Relaxed structures: In2GaN3

In In2GaN3, one N atom in 18 (next to 1 Ga and 3 In) was replaced by O or S. All runs used one cell of 36 atoms, in which the atoms and the lattice relaxed.

In2GaN3 (P63mc), relaxed in PBEsol (VASP):
{"group": "P6_3mc", "cell": {"a": 3.417, "c": 16.744}, "sites": [["Ga", "2b", "1/3", "2/3", 0.6647], ["In", "2b", "1/3", "2/3", 0.0036], ["In", "2b", "1/3", "2/3", 0.3283], ["N", "2b", "1/3", "2/3", 0.1984], ["N", "2b", "1/3", "2/3", 0.5496], ["N", "2b", "1/3", "2/3", 0.8753]]}

O substituting for N (next to 1 Ga and 3 In) in In2GaN3 (P63mc), 1 in 18, relaxed in PBEsol (VASP):
{"group": "P31m", "cell": {"a": 5.92, "c": 16.818}, "sites": [["Ga", "1a", 0, 0, 0.6704], ["Ga", "2b", "1/3", "2/3", 0.6661], ["Ga", "3c", 0, 0.3334, 0.164], ["In", "1a", 0, 0, 0.0037], ["In", "1a", 0, 0, 0.3264], ["In", "2b", "1/3", "2/3", 0.0036], ["In", "2b", "1/3", "2/3", 0.3269], ["In", "3c", 0, 0.3335, 0.8293], ["In", "3c", 0, 0.3408, 0.5016], ["N", "1a", 0, 0, 0.1976], ["N", "1a", 0, 0, 0.8754], ["N", "2b", "1/3", "2/3", 0.1979], ["N", "2b", "1/3", "2/3", 0.5509], ["N", "2b", "1/3", "2/3", 0.8753], ["N", "3c", 0, 0.3315, 0.6981], ["N", "3c", 0, 0.3319, 0.3753], ["N", "3c", 0, 0.3334, 0.0494], ["O", "1a", 0, 0, 0.5522]]}

S substituting for N (next to 1 Ga and 3 In) in In2GaN3 (P63mc), 1 in 18, relaxed in PBEsol (VASP):
{"group": "P31m", "cell": {"a": 5.968, "c": 17.0}, "sites": [["Ga", "1a", 0, 0, 0.315], ["Ga", "2b", "1/3", "2/3", 0.3311], ["Ga", "3c", 0, 0.3306, 0.8377], ["In", "1a", 0, 0, 0.6725], ["In", "1a", 0, 0, 0.9971], ["In", "2b", "1/3", "2/3", 0.6795], ["In", "2b", "1/3", "2/3", 0.994], ["In", "3c", 0, 0.3375, 0.1665], ["In", "3c", 0, 0.3816, 0.5056], ["N", "1a", 0, 0, 0.1248], ["N", "1a", 0, 0, 0.8019], ["N", "2b", "1/3", "2/3", 0.1211], ["N", "2b", "1/3", "2/3", 0.4467], ["N", "2b", "1/3", "2/3", 0.8062], ["N", "3c", 0, 0.3311, 0.9512], ["N", "3c", 0, 0.3357, 0.2962], ["N", "3c", 0, 0.339, 0.6297], ["S", "1a", 0, 0, 0.4513]]}
